Relaxed structures: KRhTe2

Films of KRhTe2 with (11-20) faces were cut to different thicknesses. Each has the bulk's composition, and bare surfaces. Indices refer to the conventional cell of the ordered crystal (R3m). The in-plane lattice was held at the bulk's, and all atoms relaxed.

The (11-20) surface of KRhTe2 (R3m), 4.1 Å film, relaxed in PBEsol:
8
Lattice="7.9869 -0.0029 0 -2.0796 6.7499 0 0 0 15.0386" pbc="T T F"
K -0.629 2.972 6.101
Te 2.325 0.277 6.189
Te 4.073 4.512 6.707
Rh 3.037 2.344 7.523
Rh 1.997 5.719 7.515
Te 5.113 1.137 8.331
Te 1.285 3.652 8.85
K -1.668 6.347 8.937

The (11-20) surface of KRhTe2 (R3m), 4.1 Å film, relaxed in r2SCAN:
8
Lattice="8.1271 0.0278 0 -2.0902 6.7842 0 0 0 15.0386" pbc="T T F"
K 7.337 2.585 6.153
Te 2.395 0.452 6.356
Te 4.136 4.646 6.378
Rh 2.214 5.938 7.482
Rh 3.259 2.546 7.557
Te 5.181 1.253 8.66
Te 1.35 3.844 8.682
K 6.292 5.978 8.886

The (11-20) surface of KRhTe2 (R3m), 6.1 Å film, relaxed in PBEsol:
12
Lattice="7.9869 -0.0029 0 -2.0796 6.7499 0 0 0 17.0773" pbc="T T F"
K -1.023 3.4 5.957
Te 0.801 6.468 6.304
Te 3.818 4.665 6.848
Rh 3.123 2.211 6.991
Te 4.989 1.46 8.539
Te 1.332 3.207 8.539
Rh 2.137 5.729 8.539
K -1.714 6.679 8.539
Rh 3.123 2.211 10.086
Te 3.818 4.665 10.229
Te 0.801 6.468 10.773
K -1.023 3.4 11.121

The (11-20) surface of KRhTe2 (R3m), 6.1 Å film, relaxed in r2SCAN:
12
Lattice="8.1271 0.0278 0 -2.0902 6.7842 0 0 0 17.0773" pbc="T T F"
K -1.015 3.424 5.951
Te 0.784 6.522 6.319
Te 3.925 4.716 6.831
Rh 3.221 2.249 6.969
Te 5.078 1.461 8.539
Te 1.408 3.199 8.539
Rh 2.205 5.745 8.539
K -1.79 6.73 8.539
Rh 3.221 2.249 10.108
Te 3.925 4.716 10.247
Te 0.784 6.522 10.759
K -1.015 3.424 11.126

The (11-20) surface of KRhTe2 (R3m), 8.2 Å film, relaxed in PBEsol:
16
Lattice="7.9869 -0.0029 0 -2.0796 6.7499 0 0 0 19.1159" pbc="T T F"
K -0.977 3.426 6.092
Te 3.733 4.705 6.527
Te 0.785 6.451 6.451
Rh 3.222 2.209 6.803
K 5.902 6.711 8.313
Te 4.872 1.485 8.579
Te 1.663 3.073 8.603
Rh 2.24 5.643 8.57
Rh 3.28 2.268 10.546
Te 3.832 4.86 10.537
Te 0.623 6.448 10.513
K 6.942 3.337 10.803
Rh 2.182 5.584 12.313
Te 4.772 1.331 12.588
Te 1.825 3.076 12.665
K 0.063 0.051 13.024

The (11-20) surface of KRhTe2 (R3m), 8.2 Å film, relaxed in r2SCAN:
16
Lattice="8.1271 0.0278 0 -2.0902 6.7842 0 0 0 19.1159" pbc="T T F"
K -0.965 3.454 6.038
Te 3.889 4.741 6.541
Te 0.75 6.5 6.463
Rh 3.293 2.237 6.793
K 6.009 6.785 8.356
Te 4.958 1.508 8.563
Te 1.71 3.092 8.587
Rh 2.302 5.682 8.556
Te 0.665 6.484 10.529
Rh 3.347 2.29 10.559
Te 3.913 4.9 10.553
K 7.054 3.393 10.76
Rh 2.248 5.629 12.322
Te 4.934 1.349 12.575
Te 1.795 3.108 12.653
K 0.08 0.061 13.078

The (11-20) surface of KRhTe2 (R3m), 10.2 Å film, relaxed in PBEsol:
20
Lattice="7.9869 -0.0029 0 -2.0796 6.7499 0 0 0 21.1546" pbc="T T F"
K -0.959 3.423 6.033
Te 0.788 6.428 6.427
Te 3.759 4.688 6.553
Rh 3.211 2.188 6.805
K -2.045 6.706 8.326
Te 4.843 1.463 8.586
Te 1.674 3.073 8.607
Rh 2.233 5.638 8.583
Rh 3.28 2.278 10.577
K 6.865 3.44 10.577
Te 3.821 4.928 10.577
Te 0.645 6.405 10.577
Te 1.674 3.073 12.547
Te 4.843 1.463 12.568
Rh 2.233 5.638 12.572
K -2.045 6.706 12.829
Rh 3.211 2.188 14.35
Te 3.759 4.688 14.601
Te 0.788 6.428 14.727
K -0.959 3.423 15.121

The (11-20) surface of KRhTe2 (R3m), 10.2 Å film, relaxed in r2SCAN:
20
Lattice="8.1271 0.0278 0 -2.0902 6.7842 0 0 0 21.1546" pbc="T T F"
K -0.952 3.46 5.959
Te 0.76 6.481 6.422
Te 3.92 4.723 6.559
Rh 3.286 2.216 6.804
K -2.076 6.748 8.331
Te 4.932 1.482 8.573
Te 1.717 3.096 8.586
Rh 2.295 5.676 8.566
Rh 3.341 2.296 10.577
K 6.992 3.487 10.577
Te 3.911 4.969 10.577
Te 0.667 6.436 10.577
Te 4.932 1.482 12.582
Te 1.717 3.096 12.569
Rh 2.295 5.676 12.589
K -2.076 6.748 12.824
Rh 3.286 2.216 14.351
Te 3.92 4.723 14.596
Te 0.76 6.481 14.732
K -0.952 3.46 15.196
